Relaxed structures: Ta2NbMoSe8

In Ta2NbMoSe8, one Nb atom in 4 was replaced by V, In or Sb. All runs used one cell of 48 atoms, in which the atoms and the lattice relaxed.

Ta2NbMoSe8 (P-6m2), relaxed in r2SCAN+D3(BJ):
{"group": "P-6m2", "cell": {"a": 3.414, "c": 25.903}, "sites": [["Mo", "1e", "2/3", "1/3", 0], ["Nb", "1f", "2/3", "1/3", 0.5], ["Se", "2g", 0, 0, 0.0625], ["Se", "2g", 0, 0, 0.4352], ["Se", "2i", "2/3", "1/3", 0.1847], ["Se", "2i", "2/3", "1/3", 0.3138], ["Ta", "2g", 0, 0, 0.2493]]}

Ta2NbMoSe8 (P-6m2), relaxed in rVV10:
{"group": "P-6m2", "cell": {"a": 3.464, "c": 26.143}, "sites": [["Mo", "1c", "1/3", "2/3", 0], ["Nb", "1d", "1/3", "2/3", 0.5], ["Se", "2g", 0, 0, 0.0632], ["Se", "2g", 0, 0, 0.4346], ["Se", "2h", "1/3", "2/3", 0.1839], ["Se", "2h", "1/3", "2/3", 0.3143], ["Ta", "2g", 0, 0, 0.2491]]}

V substituting for Nb in Ta2NbMoSe8 (P-6m2), 1 in 4, spin-polarized, relaxed in r2SCAN+D3(BJ):
{"group": "P-6m2", "cell": {"a": 6.821, "c": 25.906}, "sites": [["Mo", "1a", 0, 0, 0], ["Mo", "3j", 0.5, 0, 0], ["Nb", "3k", 0.5004, 0.0007, 0.5], ["Se", "2g", 0, 0, 0.1846], ["Se", "2g", 0, 0, 0.3141], ["Se", "2h", "1/3", "2/3", 0.0625], ["Se", "2h", "1/3", "2/3", 0.435], ["Se", "6n", 0, 0.5, 0.1846], ["Se", "6n", 0.3266, 0.1633, 0.4364], ["Se", "6n", 0.3333, "1/6", 0.0625], ["Se", "6n", 0.5, 0, 0.3142], ["Ta", "2h", "1/3", "2/3", 0.2494], ["Ta", "6n", 0.3334, 0.1667, 0.2494], ["V", "1b", 0, 0, 0.5]]}

V substituting for Nb in Ta2NbMoSe8 (P-6m2), 1 in 4, spin-polarized, relaxed in rVV10:
{"group": "P-6m2", "cell": {"a": 6.918, "c": 26.099}, "sites": [["Mo", "1a", 0, 0, 0], ["Mo", "3j", 0.5, 0, 0], ["Nb", "3k", 0.5002, 0.0004, 0.5], ["Se", "2g", 0, 0, 0.1841], ["Se", "2g", 0, 0, 0.3146], ["Se", "2h", "1/3", "2/3", 0.0633], ["Se", "2h", "1/3", "2/3", 0.4344], ["Se", "6n", 0.0001, 0.5001, 0.184], ["Se", "6n", 0.3257, 0.1629, 0.4359], ["Se", "6n", 0.3333, 0.1667, 0.0633], ["Se", "6n", 0.5, 0.0001, 0.3148], ["Ta", "2h", "1/3", "2/3", 0.2494], ["Ta", "6n", 0.3336, 0.1668, 0.2494], ["V", "1b", 0, 0, 0.5]]}

In substituting for Nb in Ta2NbMoSe8 (P-6m2), 1 in 4, relaxed in r2SCAN+D3(BJ):
{"group": "P-6m2", "cell": {"a": 6.856, "c": 25.968}, "sites": [["In", "1b", 0, 0, 0.5], ["Mo", "1a", 0, 0, 0], ["Mo", "3j", 0.5001, 0.0002, 0], ["Nb", "3k", 0.5082, 0.0163, 0.5], ["Se", "2g", 0, 0, 0.1867], ["Se", "2g", 0, 0, 0.31], ["Se", "2h", "1/3", "2/3", 0.0621], ["Se", "2h", "1/3", "2/3", 0.4375], ["Se", "6n", 0.0028, 0.5014, 0.1833], ["Se", "6n", 0.0035, 0.5018, 0.3132], ["Se", "6n", 0.3332, 0.1666, 0.0622], ["Se", "6n", 0.3475, 0.1737, 0.4322], ["Ta", "2h", "1/3", "2/3", 0.2481], ["Ta", "6n", 0.3483, 0.1742, 0.2484]]}

In substituting for Nb in Ta2NbMoSe8 (P-6m2), 1 in 4, relaxed in rVV10:
{"group": "P-6m2", "cell": {"a": 6.951, "c": 26.168}, "sites": [["In", "1b", 0, 0, 0.5], ["Mo", "1a", 0, 0, 0], ["Mo", "3j", 0.5, 0, 0], ["Nb", "3k", 0.5074, 0.0148, 0.5], ["Se", "2g", 0, 0, 0.1837], ["Se", "2g", 0, 0, 0.313], ["Se", "2h", "1/3", "2/3", 0.0629], ["Se", "2h", "1/3", "2/3", 0.4368], ["Se", "6n", 0.0001, 0.5001, 0.1832], ["Se", "6n", 0.0009, 0.5004, 0.3133], ["Se", "6n", 0.3333, "1/6", 0.0629], ["Se", "6n", 0.3498, 0.1749, 0.4312], ["Ta", "2h", "1/3", "2/3", 0.2481], ["Ta", "6n", 0.335, 0.1675, 0.2484]]}

Sb substituting for Nb in Ta2NbMoSe8 (P-6m2), 1 in 4, relaxed in r2SCAN+D3(BJ):
{"group": "P-6m2", "cell": {"a": 6.877, "c": 25.915}, "sites": [["Mo", "1a", 0, 0, 0], ["Mo", "3j", 0.5001, 0.0002, 0], ["Nb", "3k", 0.5069, 0.0139, 0.5], ["Sb", "1b", 0, 0, 0.5], ["Se", "2g", 0, 0, 0.1867], ["Se", "2g", 0, 0, 0.3103], ["Se", "2h", "1/3", "2/3", 0.0621], ["Se", "2h", "1/3", "2/3", 0.4374], ["Se", "6n", 0.0026, 0.5013, 0.1836], ["Se", "6n", 0.0035, 0.5018, 0.3133], ["Se", "6n", 0.3332, 0.1666, 0.0622], ["Se", "6n", 0.3529, 0.1765, 0.4325], ["Ta", "2h", "1/3", "2/3", 0.2483], ["Ta", "6n", 0.3478, 0.1739, 0.2486]]}

Sb substituting for Nb in Ta2NbMoSe8 (P-6m2), 1 in 4, relaxed in rVV10:
{"group": "P-6m2", "cell": {"a": 6.977, "c": 26.13}, "sites": [["Mo", "1a", 0, 0, 0], ["Mo", "3j", 0.5, 0, 0], ["Nb", "3k", 0.5064, 0.0127, 0.5], ["Sb", "1b", 0, 0, 0.5], ["Se", "2g", 0, 0, 0.1837], ["Se", "2g", 0, 0, 0.3132], ["Se", "2h", "1/3", "2/3", 0.0629], ["Se", "2h", "1/3", "2/3", 0.4367], ["Se", "6n", 0.0009, 0.5005, 0.3132], ["Se", "6n", 0.3333, 0.1667, 0.0629], ["Se", "6n", 0.3558, 0.1779, 0.4315], ["Se", "6n", 0.5001, 0.0002, 0.1833], ["Ta", "2h", "1/3", "2/3", 0.2481], ["Ta", "6n", 0.3342, 0.1671, 0.2485]]}
